Relaxed structures: GeSi5

One point defect at a time was put into GeSi5: Si vacancy (site 2 of 5); Si vacancy (site 4 of 5). The perfect cell has 48 atoms. Its lattice was held, and the atoms relaxed.

GeSi5 (P-6m2), relaxed in r2SCAN:
{"group": "P-6m2", "cell": {"a": 3.856, "c": 19.134}, "sites": [["Ge", "2g", 0, 0, 0.2707], ["Si", "2g", 0, 0, 0.062], ["Si", "2g", 0, 0, 0.3969], ["Si", "2h", "1/3", "2/3", 0.1034], ["Si", "2h", "1/3", "2/3", 0.227], ["Si", "2h", "1/3", "2/3", 0.4379]]}

GeSi5 (P-6m2), relaxed in r2SCAN+rVV10:
{"group": "P-6m2", "cell": {"a": 3.849, "c": 19.104}, "sites": [["Ge", "2g", 0, 0, 0.2708], ["Si", "2g", 0, 0, 0.062], ["Si", "2g", 0, 0, 0.3968], ["Si", "2h", "1/3", "2/3", 0.1034], ["Si", "2h", "1/3", "2/3", 0.2271], ["Si", "2h", "1/3", "2/3", 0.4379]]}

A neutral Si vacancy (site 2 of 5) in GeSi5 (P-6m2), 48-atom cell, relaxed in r2SCAN:
{"group": "P3m1", "cell": {"a": 7.712, "c": 19.134}, "sites": [["Ge", "1b", "1/3", "2/3", 0.2693], ["Ge", "1b", "1/3", "2/3", 0.7282], ["Ge", "3d", 0.3331, 0.1665, 0.2706], ["Ge", "3d", 0.3513, 0.1756, 0.7309], ["Si", "1a", 0, 0, 0.1031], ["Si", "1a", 0, 0, 0.2266], ["Si", "1a", 0, 0, 0.4394], ["Si", "1a", 0, 0, 0.5646], ["Si", "1a", 0, 0, 0.8831], ["Si", "1b", "1/3", "2/3", 0.0631], ["Si", "1b", "1/3", "2/3", 0.3958], ["Si", "1b", "1/3", "2/3", 0.6025], ["Si", "1b", "1/3", "2/3", 0.9396], ["Si", "3d", 0.0009, 0.5005, 0.4376], ["Si", "3d", 0.0066, 0.5033, 0.777], ["Si", "3d", 0.3235, 0.1618, 0.9357], ["Si", "3d", 0.3315, 0.1658, 0.0604], ["Si", "3d", 0.3328, 0.1664, 0.3971], ["Si", "3d", 0.3361, 0.168, 0.6047], ["Si", "3d", 0.5001, 0.0001, 0.5619], ["Si", "3d", 0.5003, 0.0007, 0.8995], ["Si", "3d", 0.5004, 0.0009, 0.2263], ["Si", "3d", 0.5007, 0.0014, 0.1024]]}

A neutral Si vacancy (site 2 of 5) in GeSi5 (P-6m2), 48-atom cell, relaxed in PBEsol:
{"group": "P3m1", "cell": {"a": 7.7, "c": 19.091}, "sites": [["Ge", "1b", "1/3", "2/3", 0.2693], ["Ge", "1b", "1/3", "2/3", 0.7304], ["Ge", "3d", 0.3113, 0.1556, 0.7367], ["Ge", "3d", 0.3342, 0.1671, 0.2707], ["Si", "1a", 0, 0, 0.1028], ["Si", "1a", 0, 0, 0.2268], ["Si", "1a", 0, 0, 0.4384], ["Si", "1a", 0, 0, 0.5631], ["Si", "1a", 0, 0, 0.8797], ["Si", "1b", "1/3", "2/3", 0.0616], ["Si", "1b", "1/3", "2/3", 0.3978], ["Si", "1b", "1/3", "2/3", 0.6043], ["Si", "1b", "1/3", "2/3", 0.9379], ["Si", "3d", 0.0002, 0.5001, 0.44], ["Si", "3d", 0.0011, 0.5005, 0.8963], ["Si", "3d", 0.3257, 0.1629, 0.9325], ["Si", "3d", 0.3293, 0.1646, 0.0583], ["Si", "3d", 0.3303, 0.1651, 0.608], ["Si", "3d", 0.3344, 0.1672, 0.3979], ["Si", "3d", 0.5003, 0.0005, 0.7734], ["Si", "3d", 0.5006, 0.0012, 0.2253], ["Si", "3d", 0.5009, 0.0017, 0.5656], ["Si", "3d", 0.5009, 0.0019, 0.1003]]}

A neutral Si vacancy (site 2 of 5) in GeSi5 (P-6m2), 48-atom cell, relaxed in r2SCAN+rVV10:
{"group": "P3m1", "cell": {"a": 7.697, "c": 19.104}, "sites": [["Ge", "1b", "1/3", "2/3", 0.2693], ["Ge", "1b", "1/3", "2/3", 0.7283], ["Ge", "3d", 0.3332, 0.1666, 0.2706], ["Ge", "3d", 0.3453, 0.1726, 0.7317], ["Si", "1a", 0, 0, 0.1032], ["Si", "1a", 0, 0, 0.2267], ["Si", "1a", 0, 0, 0.4392], ["Si", "1a", 0, 0, 0.5643], ["Si", "1a", 0, 0, 0.8821], ["Si", "1b", "1/3", "2/3", 0.063], ["Si", "1b", "1/3", "2/3", 0.396], ["Si", "1b", "1/3", "2/3", 0.6027], ["Si", "1b", "1/3", "2/3", 0.9395], ["Si", "3d", 0.0008, 0.5004, 0.4379], ["Si", "3d", 0.006, 0.503, 0.7767], ["Si", "3d", 0.3237, 0.1618, 0.9352], ["Si", "3d", 0.3311, 0.1656, 0.06], ["Si", "3d", 0.3331, 0.1665, 0.3971], ["Si", "3d", 0.3352, 0.1676, 0.6053], ["Si", "3d", 0.5002, 0.0004, 0.8991], ["Si", "3d", 0.5002, 0.0004, 0.5623], ["Si", "3d", 0.5005, 0.001, 0.2262], ["Si", "3d", 0.5008, 0.0016, 0.1021]]}

A neutral Si vacancy (site 4 of 5) in GeSi5 (P-6m2), 48-atom cell, relaxed in r2SCAN (doubtful: the cell, or its vacuum, may be too small for this result):
47
Lattice="7.7124 0 0 -3.8562 6.6791 0 0 0 19.1339" pbc="T T T"
Si 3.851 0.38 0.851
Si -0.005 0.16 1.242
Si -1.898 3.54 1.225
Si 1.888 3.54 1.225
Si -1.837 5.815 1.853
Si 1.828 5.815 1.853
Si -0.005 2.386 2.022
Si 3.851 2.462 1.99
Si 3.851 2.34 4.348
Si -1.895 5.704 4.263
Si 1.886 5.704 4.263
Si -0.005 2.327 4.371
Ge -0.005 0.075 5.137
Ge 3.851 0.113 5.19
Ge -1.931 3.469 5.151
Ge 1.922 3.469 5.151
Si -0.005 0.019 7.581
Si 3.851 0.024 7.601
Si -1.936 3.38 7.575
Si 1.927 3.38 7.575
Si 3.851 2.248 8.368
Si -0.005 2.256 8.352
Si -1.931 5.584 8.395
Si 1.922 5.584 8.395
Si 3.851 2.148 10.748
Si -0.005 2.201 10.748
Si -1.931 5.503 10.785
Si 1.922 5.503 10.785
Si 3.851 6.65 11.499
Si 1.949 3.255 11.573
Si 5.753 3.255 11.573
Si -0.005 6.608 11.6
Ge 3.851 6.633 13.891
Ge 2.002 3.167 14.017
Ge 5.701 3.167 14.017
Ge -0.005 6.509 14.053
Si -2.01 5.423 14.748
Si 2.001 5.423 14.748
Si -0.005 2.165 14.787
Si 3.851 1.977 15.07
Si -2.647 5.185 16.959
Si 2.638 5.185 16.959
Si -0.005 2.295 17.14
Si 3.851 1.804 17.632
Si 1.985 3.221 18.036
Si 5.718 3.221 18.036
Si -0.005 0.158 18.054

A neutral Si vacancy (site 4 of 5) in GeSi5 (P-6m2), 48-atom cell, relaxed in PBEsol (doubtful: the cell, or its vacuum, may be too small for this result):
47
Lattice="7.6997 0 0 -3.8499 6.6682 0 0 0 19.0913" pbc="T T T"
Si 3.845 0.399 0.815
Si -1.889 3.545 1.225
Si 1.88 3.545 1.225
Si -0.005 0.161 1.25
Si -1.818 5.822 1.837
Si 1.809 5.822 1.837
Si -0.005 2.386 2.02
Si 3.845 2.47 1.978
Si -1.888 5.697 4.24
Si 1.879 5.697 4.24
Si 3.845 2.332 4.333
Si -0.005 2.321 4.365
Ge -0.005 0.068 5.121
Ge -1.93 3.467 5.133
Ge 1.921 3.467 5.133
Ge 3.845 0.111 5.184
Si -0.005 0.015 7.565
Si 3.845 0.022 7.59
Si -1.933 3.376 7.555
Si 1.924 3.376 7.555
Si 3.845 2.246 8.343
Si -0.005 2.252 8.328
Si -1.928 5.573 8.382
Si 1.919 5.573 8.382
Si 3.845 2.141 10.717
Si -0.005 2.199 10.723
Si -1.926 5.488 10.768
Si 1.917 5.488 10.768
Si 1.949 3.244 11.549
Si 5.742 3.244 11.549
Si 3.845 6.638 11.468
Si -0.005 6.599 11.577
Ge 3.845 6.627 13.86
Ge 2.011 3.159 13.992
Ge 5.68 3.159 13.992
Ge -0.005 6.51 14.026
Si -0.005 2.168 14.75
Si -2.006 5.416 14.712
Si 1.996 5.416 14.712
Si 3.845 1.979 15.075
Si -2.64 5.166 16.923
Si 2.631 5.166 16.923
Si -0.005 2.288 17.098
Si 3.845 1.777 17.617
Si -0.005 0.156 18.021
Si 1.983 3.201 18
Si 5.708 3.201 18

A neutral Si vacancy (site 4 of 5) in GeSi5 (P-6m2), 48-atom cell, relaxed in r2SCAN+rVV10 (doubtful: the cell, or its vacuum, may be too small for this result):
47
Lattice="7.6974 0 0 -3.8487 6.6661 0 0 0 19.1036" pbc="T T T"
Si 3.844 0.379 0.836
Si -0.005 0.159 1.243
Si -1.894 3.533 1.223
Si 1.884 3.533 1.223
Si -1.83 5.806 1.846
Si 1.82 5.806 1.846
Si -0.005 2.381 2.021
Si 3.844 2.455 1.986
Si 3.844 2.334 4.34
Si -1.89 5.693 4.253
Si 1.881 5.693 4.253
Si -0.005 2.322 4.366
Ge -0.005 0.072 5.128
Ge -1.928 3.463 5.142
Ge 1.919 3.463 5.142
Ge 3.844 0.112 5.184
Si -0.005 0.018 7.568
Si 3.844 0.023 7.589
Si -1.933 3.373 7.561
Si 1.923 3.373 7.561
Si -0.005 2.251 8.338
Si 3.844 2.243 8.354
Si -1.928 5.572 8.383
Si 1.918 5.572 8.383
Si 3.844 2.142 10.73
Si -0.005 2.198 10.731
Si -1.928 5.491 10.769
Si 1.918 5.491 10.769
Si 3.844 6.638 11.482
Si 1.947 3.247 11.557
Si 5.741 3.247 11.557
Si -0.005 6.594 11.582
Ge 3.844 6.622 13.869
Ge 2.003 3.159 13.997
Ge 5.685 3.159 13.997
Ge -0.005 6.493 14.029
Si -2.007 5.413 14.725
Si 1.997 5.413 14.725
Si -0.005 2.164 14.762
Si 3.844 1.967 15.052
Si -2.637 5.183 16.937
Si 2.627 5.183 16.937
Si -0.005 2.298 17.111
Si 3.844 1.791 17.604
Si -0.005 0.166 18.028
Si 1.983 3.215 18.008
Si 5.705 3.215 18.008
